Crystal record: Er2In2S (R-3m)

This crystal was built from Sc2In2S (R-3m) by replacing Sc by Er.

Method
We optimised the atoms and lattice with plane-wave PBEsol, keeping the symmetry. For comparison we relaxed it with the hybrid HSE06 and the machine-learned potential SevenNet-l3i5.

Computing times, on virtual CPUs of a shared AMD EPYC server
Method | k-points | One run
PBEsol | 13×13×13 | 1.7 min on 4 CPUs
r2SCAN | 13×13×13 | 81 s on 8 CPUs
HSE06 | 11×11×11 | 14 min on 16 CPUs
SevenNet-l3i5 | n/a | under 1 s on 1 CPU
One run is the wall time to compute the 5-atom cell from scratch, at fixed geometry with those k-points, plus any analysis of its bands, orbitals and charges, which differs between methods.

The formation energy's elemental references include the S8 molecule. PBEsol: Without U the 4f levels lie too near the Fermi level. HSE06: An open 4f shell can settle in one of several states, which need not be the lowest. HSE06 tends to make a metal's bands too wide and its moments too large, so a GGA is often nearer to measurement. The density of states is a broadened average over interpolated bands, and can be 20% or more from the value at the Fermi level itself. The spins were started parallel, and another order may lie lower.

Structure
The crystal is trigonal (R-3m). Its primitive cell in POSCAR format:
Er2In2S
1.0
1.8376 0 -3.1829
3.6753 0 0
-1.8376 -10.941 -1.061
S Er In
1 2 2
Direct
0 0 0
0.2835 0.4331 0.1496
0.7165 0.5669 0.8504
0.4573 0.0855 0.6282
0.5427 0.9145 0.3718

Properties
Formation energy (eV/atom): PBEsol gives −0.956, SevenNet-l3i5 gives −0.916
Spin moment per atom (μB): PBEsol gives 0.97, HSE06 gives 0.85
Volume per atom (Å³): PBEsol gives 25.60, HSE06 gives 29.15, SevenNet-l3i5 gives 25.63
Bulk modulus (GPa): SevenNet-l3i5 gives 63
Density of states at E_F (states/eV per atom): PBEsol gives 3.18, HSE06 gives 1.11

It has no band gap in PBEsol, and the states at the Fermi level are mainly Er f. It has none in HSE06 either.

Stability
At 0 K, SevenNet-l3i5 finds it unstable, with imaginary vibration in a supercell of 80 atoms (down to 37i cm⁻¹).